Relaxed structures: HfVSe4

A uniaxial stress strained HfVSe4 along [100]. Positive strain is tensile. Indices refer to the conventional cell of the ordered crystal (Cmmm). On the tetragonal axes of the simpler crystal in which V and Hf aren't told apart, [100] is of the type <110>. The atoms and the rest of the lattice relaxed, so that the only stress is the imposed one.

HfVSe4 (Cmmm), +1% uniaxial strain along [100], spin-polarized, relaxed in PBEsol (Quantum ESPRESSO):
{"group": "Cmmm", "cell": {"a": 8.734, "b": 8.786, "c": 3.577}, "sites": [["Hf", "2b", 0, 0.5, 0], ["Se", "4g", 0.1909, 0, 0], ["Se", "4j", 0, 0.2887, 0.5], ["V", "2d", 0, 0, 0.5]]}

HfVSe4 (Cmmm), +2% uniaxial strain along [100], spin-polarized, relaxed in PBEsol (Quantum ESPRESSO):
{"group": "Cmmm", "cell": {"a": 8.808, "b": 8.821, "c": 3.535}, "sites": [["Hf", "2b", 0, 0.5, 0], ["Se", "4h", 0.2122, 0.5, 0.5], ["Se", "4i", 0, 0.192, 0], ["V", "2d", 0, 0, 0.5]]}

HfVSe4 (Cmmm), +3% uniaxial strain along [100], spin-polarized, relaxed in PBEsol (Quantum ESPRESSO):
{"group": "Cmmm", "cell": {"a": 8.824, "b": 8.907, "c": 3.501}, "sites": [["Hf", "2b", 0, 0.5, 0], ["Se", "4h", 0.2129, 0.5, 0.5], ["Se", "4i", 0, 0.1925, 0], ["V", "2d", 0, 0, 0.5]]}

HfVSe4 (Cmmm), +3% uniaxial strain along [100], other dimensions held, spin-polarized, relaxed in PBEsol (Quantum ESPRESSO):
{"group": "Cmmm", "cell": {"a": 8.767, "b": 8.907, "c": 3.61}, "sites": [["Hf", "2b", 0, 0.5, 0], ["Se", "4h", 0.2102, 0.5, 0.5], ["Se", "4i", 0, 0.1897, 0], ["V", "2d", 0, 0, 0.5]]}
